Computed properties of HfTiAu2Cu2In2 (I-4)

This crystal was modelled from HfTiNi2Cu2In2 (P-4m2) by rearranging the In and Hf atoms into a pattern of space group I-4, then replacing Ni by Au.

How was it computed?
We optimised the atoms and lattice with plane-wave r2SCAN in VASP, keeping the symmetry. We then ran BLYP (VASP) on the result. For comparison we relaxed it with PBEsol (Quantum ESPRESSO) and the machine-learned potential MACE-MPA-0.

Computing times, on virtual CPUs of a shared Intel Xeon server
Method | k-points | One run
r2SCAN (VASP) | 5×5×5 | not given
r2SCAN (GPAW) | 5×5×5 | 12 min on 8 CPUs
PBEsol (Quantum ESPRESSO) | 5×5×5 | not given
BLYP (VASP) | 5×5×5 | not given
MACE-MPA-0 | n/a | under 1 s on 1 CPU
One run is the wall time to compute the 16-atom cell from scratch, at fixed geometry with those k-points, plus any analysis of its bands, orbitals and charges, which differs between methods.

The cell's proportions changed by 22% as it relaxed. The density of states is a broadened average over interpolated bands, and can be 20% or more from the value at the Fermi level itself.

Where are the atoms?
The crystal is tetragonal, I-4 (No. 82), with a = 6.153 Å, c = 14.910 Å. Its sites are Ti 4f (1/2, 0, 0.0005); Au 8g (0.253, 0.233, 0.3773); Cu 8g (0.259, 0.250, 0.1196); In 2c (0, 1/2, 1/4), 2a (0, 0, 0), 4e (0, 0, 0.2457); Hf 2d (1/2, 0, 1/4), 2b (0, 0, 1/2).

What does the calculation predict?
Method | Formation energy (eV/atom) | Volume per atom (Å³) | Bulk modulus (GPa) | Density of states within 0.4 eV of E_F (states/eV per atom)
r2SCAN | −0.154 | 17.64 | n/a | 0.67
PBEsol | −0.154 | 17.19 | n/a | 0.71
MACE-MPA-0 | −0.135 | 17.97 | 93 | n/a
BLYP | n/a | n/a | n/a | 0.75

It has no band gap in r2SCAN.

What is known of its stability?
At 0 K, MACE-MPA-0 finds no imaginary vibration in a supercell of 64 atoms.